Zr2IrRuNi2Si4 (C222)

This crystal was derived from ZrRuNiSi2 (I-4m2; itself made from Co2HfSi2 by substitution) by replacing 50% of the Ru by Pt in an ordered pattern, then replacing Pt by Ir.

Structure relaxed by PBE in a DFT program. Relaxed separately: the machine-learned potential PET-OMat-S.

Computing times, on virtual CPUs of a shared Intel Xeon (Granite Rapids) server
Method | k-points | One run
PBE | 5×6×6 | 86 s on 2 CPUs
r2SCAN | 5×6×6 | 2.3 min on 1 CPU
PET-OMat-S | n/a | under 1 s on 1 CPU
One run is the wall time to compute the 10-atom cell from scratch, at fixed geometry with those k-points, plus any analysis of its bands, orbitals and charges, which differs between methods.

The density of states is a broadened average over interpolated bands, and can be 20% or more from the value at the Fermi level itself. The properties listed below are for a state with no moment on Ni. The k-mesh alone can make changes of about 3% in the density of states, so its trend here is hardly resolved.

data_Zr2IrRuNi2Si4
_symmetry_space_group_name_H-M 'C222'
_symmetry_Int_Tables_number 21
_cell_length_a 5.409
_cell_length_b 10.076
_cell_length_c 5.404
_cell_angle_alpha 90
_cell_angle_beta 90
_cell_angle_gamma 90
loop_
_atom_site_label
_atom_site_fract_x
_atom_site_fract_y
_atom_site_fract_z
Si1 0.253 0.1346 0.2478
Ni1 0 0.5 0.5
Ni2 0 0 0
Zr1 0.25 0.75 0.249
Ir1 0 0 0.5
Ru1 0 0.5 0

Property | PBE | PET-OMat-S
Formation energy (eV/atom) | −0.822 | −0.812
Volume per atom (Å³) | 14.73 | 14.74
Bulk modulus (GPa) | n/a | 178
Density of states at E_F (states/eV per atom) | 0.52 | n/a

It has no band gap in PBE, and the states at the Fermi level are mainly Zr d and Ni d.

At 0 K, PET-OMat-S finds no imaginary vibration in a supercell of 80 atoms.